Relaxed structures: NbAu2

Biaxial strain was applied to NbAu2 in the (11-20) plane. Positive strain is tensile. The atoms and the rest of the lattice relaxed, so that the only stress is the imposed one.

NbAu2 (P6/mmm), relaxed in rev-vdW-DF2 (VASP):
{"group": "P6/mmm", "cell": {"a": 4.662, "c": 2.757}, "sites": [["Au", "2d", "1/3", "2/3", 0.5], ["Nb", "1a", 0, 0, 0]]}

NbAu2 (P6/mmm), -1.5% biaxial strain in the (11-20) plane, relaxed in r2SCAN (VASP):
{"group": "Cmmm", "cell": {"a": 4.718, "b": 7.952, "c": 2.707}, "sites": [["Au", "4j", 0, 0.3318, 0.5], ["Nb", "2a", 0, 0, 0]]}

NbAu2 (P6/mmm), -1.5% biaxial strain in the (11-20) plane, relaxed in PBEsol (Quantum ESPRESSO):
{"group": "Cmmm", "cell": {"a": 4.673, "b": 7.878, "c": 2.689}, "sites": [["Au", "4j", 0, 0.3319, 0.5], ["Nb", "2a", 0, 0, 0]]}

NbAu2 (P6/mmm), -1.5% biaxial strain in the (11-20) plane, relaxed in rev-vdW-DF2 (VASP):
{"group": "Cmmm", "cell": {"a": 4.718, "b": 7.954, "c": 2.716}, "sites": [["Au", "4j", 0, 0.3319, 0.5], ["Nb", "2a", 0, 0, 0]]}

NbAu2 (P6/mmm), -3% biaxial strain in the (11-20) plane, relaxed in r2SCAN (VASP):
{"group": "Cmmm", "cell": {"a": 4.773, "b": 7.831, "c": 2.665}, "sites": [["Au", "4j", 0, 0.3305, 0.5], ["Nb", "2a", 0, 0, 0]]}

NbAu2 (P6/mmm), -3% biaxial strain in the (11-20) plane, relaxed in PBEsol (Quantum ESPRESSO):
{"group": "Cmmm", "cell": {"a": 4.726, "b": 7.758, "c": 2.648}, "sites": [["Au", "4j", 0, 0.3306, 0.5], ["Nb", "2a", 0, 0, 0]]}

NbAu2 (P6/mmm), -3% biaxial strain in the (11-20) plane, relaxed in rev-vdW-DF2 (VASP):
{"group": "Cmmm", "cell": {"a": 4.772, "b": 7.833, "c": 2.675}, "sites": [["Au", "4j", 0, 0.3307, 0.5], ["Nb", "2a", 0, 0, 0]]}

NbAu2 (P6/mmm), -4.5% biaxial strain in the (11-20) plane, relaxed in r2SCAN (VASP):
{"group": "Cmmm", "cell": {"a": 4.828, "b": 7.71, "c": 2.624}, "sites": [["Au", "4j", 0, 0.3295, 0.5], ["Nb", "2a", 0, 0, 0]]}

NbAu2 (P6/mmm), -4.5% biaxial strain in the (11-20) plane, relaxed in PBEsol (Quantum ESPRESSO):
{"group": "Cmmm", "cell": {"a": 4.779, "b": 7.638, "c": 2.607}, "sites": [["Au", "4j", 0, 0.3295, 0.5], ["Nb", "2a", 0, 0, 0]]}

NbAu2 (P6/mmm), -4.5% biaxial strain in the (11-20) plane, relaxed in rev-vdW-DF2 (VASP):
{"group": "Cmmm", "cell": {"a": 4.826, "b": 7.711, "c": 2.633}, "sites": [["Au", "4j", 0, 0.3296, 0.5], ["Nb", "2a", 0, 0, 0]]}

NbAu2 (P6/mmm), -4.5% biaxial strain in the (11-20) plane, other dimensions held, relaxed in r2SCAN (VASP):
{"group": "Cmmm", "cell": {"a": 4.661, "b": 7.71, "c": 2.624}, "sites": [["Au", "4j", 0, 0.331, 0.5], ["Nb", "2a", 0, 0, 0]]}

NbAu2 (P6/mmm), -4.5% biaxial strain in the (11-20) plane, other dimensions held, relaxed in PBEsol (Quantum ESPRESSO):
{"group": "Cmmm", "cell": {"a": 4.618, "b": 7.638, "c": 2.607}, "sites": [["Au", "4j", 0, 0.331, 0.5], ["Nb", "2a", 0, 0, 0]]}

NbAu2 (P6/mmm), -4.5% biaxial strain in the (11-20) plane, other dimensions held, relaxed in rev-vdW-DF2 (VASP):
{"group": "Cmmm", "cell": {"a": 4.662, "b": 7.711, "c": 2.633}, "sites": [["Au", "4j", 0, 0.3311, 0.5], ["Nb", "2a", 0, 0, 0]]}
